Relaxed structures: Ba2Cu2O3

In Ba2Cu2O3, a fraction x of the Ba atoms was replaced by Sr. Every composition used one cell of 14 atoms with 4 of these sites, and the atoms and the lattice relaxed.

Ba2Cu2O3 (P-1), relaxed in HSE06 (VASP):
{"group": "P-1", "cell": {"a": 4.067, "b": 5.676, "c": 6.952, "alpha": 102.83, "beta": 107.0, "gamma": 90.01}, "sites": [["Ba", "2i", 0.3654, 0.6988, 0.7308], ["Cu", "2i", 0.0852, 0.7909, 0.1703], ["O", "1a", 0, 0, 0], ["O", "2i", 0.17, 0.59, 0.3398]]}

Ba2Cu2O3 (P-1), relaxed in PBEsol (VASP):
{"group": "P-1", "cell": {"a": 4.027, "b": 5.508, "c": 6.95, "alpha": 103.02, "beta": 106.83, "gamma": 90.02}, "sites": [["Ba", "2i", 0.3658, 0.7083, 0.7316], ["Cu", "2i", 0.0825, 0.7816, 0.1648], ["O", "1a", 0, 0, 0], ["O", "2i", 0.1714, 0.5894, 0.3425]]}

Ba2Cu2O3 (P-1), relaxed in r2SCAN (VASP):
{"group": "P-1", "cell": {"a": 4.067, "b": 5.588, "c": 6.984, "alpha": 102.77, "beta": 106.9, "gamma": 90.02}, "sites": [["Ba", "2i", 0.3656, 0.7073, 0.7314], ["Cu", "2i", 0.0836, 0.7849, 0.1667], ["O", "1a", 0, 0, 0], ["O", "2i", 0.1704, 0.5891, 0.3402]]}

Ba3SrCu4O6 (P1), relaxed in PBEsol (VASP):
14
Lattice="-1.3072 3.966 5.3241 -1.3012 -3.9698 5.3281 6.5902 -1.9888 -0.0613" pbc="T T T"
Cu 5.203 -2.005 1.1
O 3.82 -1.924 2.184
O 1.555 0.012 3.209
Ba 3.913 -3.965 3.749
Sr 3.921 -0.009 3.694
Cu 0.085 0.053 4.185
O 5.197 -1.826 5.167
O 5.215 1.832 5.191
Cu 3.92 -1.971 6.442
Ba 0.117 -2.026 6.871
Ba 0.079 2.004 6.883
O 2.521 -2.055 7.514
O 0.181 -0.03 8.437
Cu -1.267 -0.06 9.446

Ba3SrCu4O6 (P1), relaxed in r2SCAN (VASP):
14
Lattice="-1.3102 3.9998 5.4027 -1.3061 -4.0044 5.4069 6.6178 -2.0043 -0.0602" pbc="T T T"
Cu 5.211 -2.03 1.096
O 3.852 -1.936 2.219
O 1.556 0.014 3.264
Sr 3.942 -0.008 3.745
Ba 3.931 -4 3.799
Cu 0.094 0.061 4.263
O 5.225 -1.841 5.25
O 5.239 1.853 5.271
Cu 3.919 -1.977 6.509
Ba 0.119 -2.044 6.977
Ba 0.081 2.022 6.995
O 2.55 -2.078 7.625
O 0.169 -0.032 8.563
Cu -1.261 -0.07 9.607

BaSrCu2O3 (P-1), relaxed in PBEsol (VASP):
{"group": "P-1", "cell": {"a": 6.711, "b": 6.717, "c": 6.84, "alpha": 87.85, "beta": 68.14, "gamma": 71.25}, "sites": [["Ba", "2i", 0.0354, 0.6732, 0.2675], ["Cu", "2i", 0.0764, 0.147, 0.1615], ["Cu", "2i", 0.4386, 0.3459, 0.8313], ["O", "1a", 0, 0, 0], ["O", "1e", 0.5, 0.5, 0], ["O", "2i", 0.1364, 0.2828, 0.3362], ["O", "2i", 0.3962, 0.2012, 0.6489], ["Sr", "2i", 0.4634, 0.8358, 0.7301]]}

BaSrCu2O3 (P-1), relaxed in r2SCAN (VASP):
{"group": "P-1", "cell": {"a": 6.791, "b": 6.797, "c": 6.866, "alpha": 87.91, "beta": 68.2, "gamma": 70.94}, "sites": [["Ba", "2i", 0.0343, 0.672, 0.2671], ["Cu", "2i", 0.0731, 0.1453, 0.1649], ["Cu", "2i", 0.4419, 0.3479, 0.8279], ["O", "1a", 0, 0, 0], ["O", "1e", 0.5, 0.5, 0], ["O", "2i", 0.1378, 0.2813, 0.3341], ["O", "2i", 0.3974, 0.2016, 0.6498], ["Sr", "2i", 0.4637, 0.837, 0.7305]]}

BaSr3Cu4O6 (P1), relaxed in PBEsol (VASP):
14
Lattice="-1.377 3.836 5.243 -1.3692 -3.8432 5.25 6.4961 -1.9261 -0.1675" pbc="T T T"
Cu 5.142 -1.905 1.032
O 3.678 -1.989 2.019
O 1.358 -0.03 2.943
Sr 3.799 -3.858 3.552
Ba 3.755 0 3.617
Cu -0.021 -0.053 4.039
O -1.354 -3.688 5.258
O -1.299 -0.086 5.329
Cu 3.745 -1.951 6.254
Sr -0.03 1.867 6.75
Sr -0.056 -1.907 6.764
O 2.292 -1.88 7.248
O 0.08 -0.006 8.296
Cu -1.332 0.038 9.349

BaSr3Cu4O6 (P1), relaxed in r2SCAN (VASP):
14
Lattice="-1.3853 3.8613 5.318 -1.3788 -3.8663 5.3232 6.5148 -1.9372 -0.1764" pbc="T T T"
Cu 5.139 -1.906 1.008
O 3.695 -2.001 2.031
O 1.342 -0.031 2.987
Sr 3.809 -3.877 3.587
Ba 3.766 -0.002 3.658
Cu -0.003 -0.063 4.133
O -1.351 -3.72 5.34
O -1.317 -0.093 5.399
Cu 3.743 -1.969 6.328
Sr -0.042 1.886 6.844
Sr -0.068 -1.918 6.867
O 2.3 -1.885 7.347
O 0.062 0.003 8.408
Cu -1.332 0.053 9.494

Sr2Cu2O3 (C2/m), relaxed in HSE06 (VASP):
{"group": "C2/m", "cell": {"a": 12.835, "b": 3.796, "c": 5.57, "beta": 107.34}, "sites": [["Cu", "4i", 0.087, 0, 0.7919], ["O", "2a", 0, 0, 0], ["O", "4i", 0.1715, 0, 0.5906], ["Sr", "4i", 0.1335, 0.5, 0.3051]]}

Sr2Cu2O3 (started in C2/m), relaxed in PBEsol (VASP):
{"group": "P-1", "cell": {"a": 3.768, "b": 5.405, "c": 6.718, "alpha": 106.61, "beta": 106.28, "gamma": 90.01}, "sites": [["Cu", "2i", 0.0836, 0.7813, 0.1671], ["O", "1a", 0, 0, 0], ["O", "2i", 0.1735, 0.5912, 0.3466], ["Sr", "2i", 0.3665, 0.7027, 0.7331]]}

Sr2Cu2O3 (started in C2/m), relaxed in r2SCAN (VASP):
{"group": "P-1", "cell": {"a": 3.79, "b": 5.48, "c": 6.73, "alpha": 106.58, "beta": 106.32, "gamma": 90.02}, "sites": [["Cu", "2i", 0.0849, 0.7861, 0.1704], ["O", "1a", 0, 0, 0], ["O", "2i", 0.1723, 0.591, 0.3446], ["Sr", "2i", 0.3668, 0.7017, 0.7336]]}
